Relaxed structures: MgCu2O3

In MgCu2O3, a fraction x of the Mg atoms was replaced by Cd. Every composition used one cell of 12 atoms with 2 of these sites, and the atoms and the lattice relaxed.

MgCu2O3 (Pmmn), relaxed in AM05+U (VASP):
{"group": "Pmmn", "origin": 2, "cell": {"a": 3.999, "b": 9.27, "c": 3.19}, "sites": [["Cu", "4e", 0.25, 0.5868, 0.8362], ["Mg", "2a", 0.25, 0.25, 0.6242], ["O", "2b", 0.25, 0.75, 0.4861], ["O", "4e", 0.25, 0.0946, 0.118]]}

MgCu2O3 (Pmmn), relaxed in TM (VASP):
{"group": "Pmmn", "origin": 2, "cell": {"a": 4.055, "b": 9.305, "c": 3.125}, "sites": [["Cu", "4e", 0.25, 0.585, 0.8214], ["Mg", "2a", 0.25, 0.25, 0.638], ["O", "2b", 0.25, 0.75, 0.4528], ["O", "4e", 0.25, 0.0962, 0.134]]}

MgCu2O3 (Pmmn), relaxed in HSE03 (our DFT code):
{"group": "Pmmn", "origin": 2, "cell": {"a": 4.024, "b": 9.376, "c": 3.209}, "sites": [["Cu", "4e", 0.25, 0.5875, 0.8459], ["Mg", "2a", 0.25, 0.25, 0.6109], ["O", "2b", 0.25, 0.75, 0.4972], ["O", "4e", 0.25, 0.0964, 0.1082]]}

MgCu2O3 (Pmmn), relaxed in LDA (CP2K):
{"group": "Pmmn", "origin": 2, "cell": {"a": 3.999, "b": 9.254, "c": 3.164}, "sites": [["Cu", "4e", 0.25, 0.5863, 0.833], ["Mg", "2a", 0.25, 0.25, 0.6308], ["O", "2b", 0.25, 0.75, 0.4797], ["O", "4e", 0.25, 0.0955, 0.1205]]}

MgCdCu4O6 (Pmm2), relaxed in AM05+U (VASP):
{"group": "Pmm2", "cell": {"a": 3.966, "b": 9.706, "c": 3.333}, "sites": [["Cd", "1a", 0, 0, 0.3127], ["Cu", "2g", 0, 0.3463, 0.1619], ["Cu", "2h", 0.5, 0.1756, 0.848], ["Mg", "1d", 0.5, 0.5, 0.6205], ["O", "1b", 0, 0.5, 0.5035], ["O", "1c", 0.5, 0, 0.6058], ["O", "2g", 0, 0.181, 0.8669], ["O", "2h", 0.5, 0.3523, 0.102]]}

MgCdCu4O6 (Pmm2), relaxed in HSE03 (our DFT code):
{"group": "Pmm2", "cell": {"a": 4.005, "b": 9.779, "c": 3.352}, "sites": [["Cd", "1a", 0, 0, 0.3309], ["Cu", "2g", 0, 0.3465, 0.1539], ["Cu", "2h", 0.5, 0.1748, 0.8523], ["Mg", "1d", 0.5, 0.5, 0.6084], ["O", "1b", 0, 0.5, 0.4942], ["O", "1c", 0.5, 0, 0.6082], ["O", "2g", 0, 0.1781, 0.8775], ["O", "2h", 0.5, 0.3532, 0.0954]]}

MgCdCu4O6 (Pmm2), relaxed in HSE06 (our DFT code):
{"group": "Pmm2", "cell": {"a": 4.001, "b": 9.772, "c": 3.349}, "sites": [["Cd", "1a", 0, 0, 0.3289], ["Cu", "2g", 0, 0.3464, 0.1552], ["Cu", "2h", 0.5, 0.1748, 0.8511], ["Mg", "1d", 0.5, 0.5, 0.6099], ["O", "1b", 0, 0.5, 0.495], ["O", "1c", 0.5, 0, 0.6064], ["O", "2g", 0, 0.1784, 0.8765], ["O", "2h", 0.5, 0.3529, 0.097]]}

MgCdCu4O6 (Pmm2), relaxed in LDA (CP2K):
{"group": "Pmm2", "cell": {"a": 3.963, "b": 9.619, "c": 3.302}, "sites": [["Cd", "1a", 0, 0, 0.298], ["Cu", "2g", 0, 0.3447, 0.1747], ["Cu", "2h", 0.5, 0.1756, 0.8391], ["Mg", "1d", 0.5, 0.5, 0.6352], ["O", "1b", 0, 0.5, 0.519], ["O", "1c", 0.5, 0, 0.5872], ["O", "2g", 0, 0.1817, 0.8554], ["O", "2h", 0.5, 0.3519, 0.1112]]}

CdCu2O3 (Pmmn), relaxed in HSE03 (our DFT code):
{"group": "Pmmn", "origin": 2, "cell": {"a": 4.001, "b": 9.915, "c": 3.629}, "sites": [["Cd", "2a", 0.25, 0.25, 0.6586], ["Cu", "4e", 0.25, 0.5862, 0.8526], ["O", "2b", 0.25, 0.75, 0.5889], ["O", "4e", 0.25, 0.0813, 0.103]]}

CdCu2O3 (Pmmn), relaxed in LDA (CP2K):
{"group": "Pmmn", "origin": 2, "cell": {"a": 3.926, "b": 9.687, "c": 3.625}, "sites": [["Cd", "2a", 0.25, 0.25, 0.6954], ["Cu", "4e", 0.25, 0.5853, 0.8355], ["O", "2b", 0.25, 0.75, 0.5648], ["O", "4e", 0.25, 0.0776, 0.1241]]}
